Relaxed structures: FePd6Au

In FePd6Au, one Au atom in 4 was replaced by Zn or Pt. All runs used one cell of 32 atoms, in which the atoms and the lattice relaxed.

Zn substituting for Au in FePd6Au (P4/mmm), 1 in 4, spin-polarized, relaxed in PBE (VASP):
{"group": "I4/mmm", "cell": {"a": 7.863, "c": 15.715}, "sites": [["Au", "2b", 0, 0, 0.5], ["Au", "4c", 0, 0.5, 0], ["Fe", "4d", 0, 0.5, 0.25], ["Fe", "4e", 0, 0, 0.2506], ["Pd", "8f", 0.25, 0.25, 0.25], ["Pd", "8h", 0.2452, 0.2452, 0], ["Pd", "16n", 0, 0.2472, 0.1299], ["Pd", "16n", 0, 0.2509, 0.3695], ["Zn", "2a", 0, 0, 0]]}

Pt substituting for Au in FePd6Au (P4/mmm), 1 in 4, spin-polarized, relaxed in PBE (VASP):
{"group": "I4/mmm", "cell": {"a": 7.881, "c": 15.694}, "sites": [["Au", "2b", 0, 0, 0.5], ["Au", "4c", 0, 0.5, 0], ["Fe", "4d", 0, 0.5, 0.25], ["Fe", "4e", 0, 0, 0.2508], ["Pd", "8f", 0.25, 0.25, 0.25], ["Pd", "8h", 0.2472, 0.2472, 0], ["Pd", "16n", 0, 0.248, 0.1304], ["Pd", "16n", 0, 0.2503, 0.3692], ["Pt", "2a", 0, 0, 0]]}
